Relaxed structures: YSi2NbO8

In YSi2NbO8, every Y atom was replaced by Sc, La or Lu. Each began in the structure of YSi2NbO8, and the atoms and the lattice relaxed within its symmetry.

YSi2NbO8 (I-4m2), relaxed in LDA (GPAW):
{"group": "I-4m2", "cell": {"a": 6.606, "c": 5.907}, "sites": [["Nb", "2c", 0, 0.5, 0.25], ["O", "8i", 0, 0.196, 0.3293], ["O", "8i", 0, 0.3251, 0.9434], ["Si", "2b", 0, 0, 0.5], ["Si", "2d", 0, 0.5, 0.75], ["Y", "2a", 0, 0, 0]]}

ScSi2NbO8 (I-4m2), relaxed in LDA (GPAW):
{"group": "I-4m2", "cell": {"a": 6.423, "c": 5.882}, "sites": [["Nb", "2c", 0, 0.5, 0.25], ["O", "8i", 0, 0.1939, 0.3218], ["O", "8i", 0, 0.3171, 0.9411], ["Sc", "2a", 0, 0, 0], ["Si", "2b", 0, 0, 0.5], ["Si", "2d", 0, 0.5, 0.75]]}

LuSi2NbO8 (I-4m2), relaxed in LDA (GPAW):
{"group": "I-4m2", "cell": {"a": 6.562, "c": 5.898}, "sites": [["Lu", "2a", 0, 0, 0], ["Nb", "2c", 0, 0.5, 0.25], ["O", "8i", 0, 0.1954, 0.327], ["O", "8i", 0, 0.3233, 0.9428], ["Si", "2b", 0, 0, 0.5], ["Si", "2d", 0, 0.5, 0.75]]}

LaSi2NbO8 (I-4m2), held on the lattice of YSi2NbO8, relaxed in r2SCAN (VASP):
{"group": "I-4m2", "cell": {"a": 6.679, "c": 5.951}, "sites": [["La", "2a", 0, 0, 0], ["Nb", "2c", 0, 0.5, 0.25], ["O", "8i", 0, 0.2005, 0.3431], ["O", "8i", 0, 0.3312, 0.9408], ["Si", "2b", 0, 0, 0.5], ["Si", "2d", 0, 0.5, 0.75]]}

LaSi2NbO8 (I-4m2), held on the lattice of YSi2NbO8, relaxed in PBEsol (VASP):
{"group": "I-4m2", "cell": {"a": 6.669, "c": 5.943}, "sites": [["La", "2a", 0, 0, 0], ["Nb", "2c", 0, 0.5, 0.25], ["O", "8i", 0, 0.2013, 0.3418], ["O", "8i", 0, 0.3306, 0.9428], ["Si", "2b", 0, 0, 0.5], ["Si", "2d", 0, 0.5, 0.75]]}

LaSi2NbO8 (I-4m2), held on the lattice of YSi2NbO8, relaxed in LDA (GPAW):
{"group": "I-4m2", "cell": {"a": 6.606, "c": 5.907}, "sites": [["La", "2a", 0, 0, 0], ["Nb", "2c", 0, 0.5, 0.25], ["O", "8i", 0, 0.2028, 0.3416], ["O", "8i", 0, 0.3307, 0.9445], ["Si", "2b", 0, 0, 0.5], ["Si", "2d", 0, 0.5, 0.75]]}
